Nb3W3Co6Pt (Cm)

Nb3W3Co6Pt was derived from Nb3W3Co6Ni (Cm; itself made from Nb6Co7 by substitution) by replacing Ni by Pt.

The geometry is from PBEsol (420 eV cutoff) under symmetry constraints. Single-point runs followed with r2SCAN. Values from the machine-learned potential PET-OMat-S follow a separate relaxation.

Computing times, on virtual CPUs of a shared Intel Xeon (Granite Rapids) server
Method | k-points | One run
PBEsol | 8×8×4 | 70 s on 8 CPUs
r2SCAN | 8×8×4 | 7.5 min on 1 CPU
PET-OMat-S | n/a | under 1 s on 1 CPU
One run is the wall time to compute the 13-atom cell from scratch, at fixed geometry with those k-points, plus any analysis of its bands, orbitals and charges, which differs between methods.

The properties listed below are for a state with no moment on Co. The density of states is a broadened average over interpolated bands, and can be 20% or more from the value at the Fermi level itself.

The crystal is monoclinic, Cm (No. 8), with a = 8.378 Å, b = 4.798 Å, c = 9.034 Å, β = 108.3°. Its sites are Co 2a (0.020, 0, 0.997), 4b (0.160, 0.249, 0.240), 4b (0.342, 0.252, 0.770), 2a (0.090, 0, 0.764); Pt 2a (0.904, 0, 0.220); Nb 2a (0.834, 0, 0.506), 2a (0.639, 0, 0.952), 2a (0.339, 0, 0.035); W 2a (0.169, 0, 0.504), 2a (0.549, 0, 0.645), 2a (0.451, 0, 0.357).

At 0 K, PET-OMat-S finds no imaginary vibration in a supercell of 52 atoms.

Method | Formation energy (eV/atom) | Volume per atom (Å³) | Bulk modulus (GPa) | Density of states within 0.4 eV of E_F (states/eV per atom)
PBEsol | −0.186 | 13.26 | n/a | 1.06
PET-OMat-S | −0.141 | 13.74 | 225 | n/a
r2SCAN | n/a | n/a | n/a | 0.96

It has no band gap in PBEsol.